CdIn2SiO6 (I4/m)

CdIn2SiO6 was derived from MgIn2SiO6 (I4/m; itself made from LaAlO3 by substitution) by replacing Mg by Cd.

How was it computed?
We optimised the atoms and lattice with plane-wave LDA, keeping the symmetry. We then ran the hybrid HSE06 on the result. For comparison we relaxed it with the machine-learned potential MACE-MPA-0.

Computing times, on virtual CPUs of a shared Intel Xeon (Granite Rapids) server
Method | k-points | One run
LDA | 8×8×8 | 81 s on 1 CPU
r2SCAN | 8×8×8 | 62 s on 1 CPU
HSE06 | 4×4×4 | 3.1 min on 1 CPU
MACE-MPA-0 | n/a | under 1 s on 1 CPU
One run is the wall time to compute the 10-atom cell from scratch, at fixed geometry with those k-points, plus any analysis of its bands, orbitals and charges, which differs between methods.

A machine-learned potential finds that this structure, once disturbed, distorts and gains at least 221 meV per atom.

What does the calculation predict?
Method | Band gap (eV) | Formation energy (eV/atom) | Volume per atom (Å³)
LDA | 0.29 | −1.804 | 11.00
HSE06 | 1.46 | n/a | n/a
MACE-MPA-0 | n/a | −1.632 | 11.81

What is known of its stability?
At 0 K, MACE-MPA-0 finds it unstable, with imaginary vibration at the zone centre (down to 275i cm⁻¹).

Where are the atoms?
The crystal is tetragonal (I4/m). Its primitive cell in JSON:
{"lattice_angstrom": [[-2.7466, 2.7466, 3.6451], [2.7466, -2.7466, 3.6451], [2.7466, 2.7466, -3.6451]], "species": ["O", "O", "O", "O", "O", "O", "Cd", "Si", "In", "In"], "fractional": [[0.808, 0.3774, 0.1855], [0.192, 0.6226, 0.8145], [0.3774, 0.192, 0.5694], [0.6226, 0.808, 0.4306], [0.7282, 0.7282, 0.0], [0.2718, 0.2718, 0.0], [0.0, 0.0, 0.0], [0.5, 0.5, 0.0], [0.75, 0.25, 0.5], [0.25, 0.75, 0.5]]}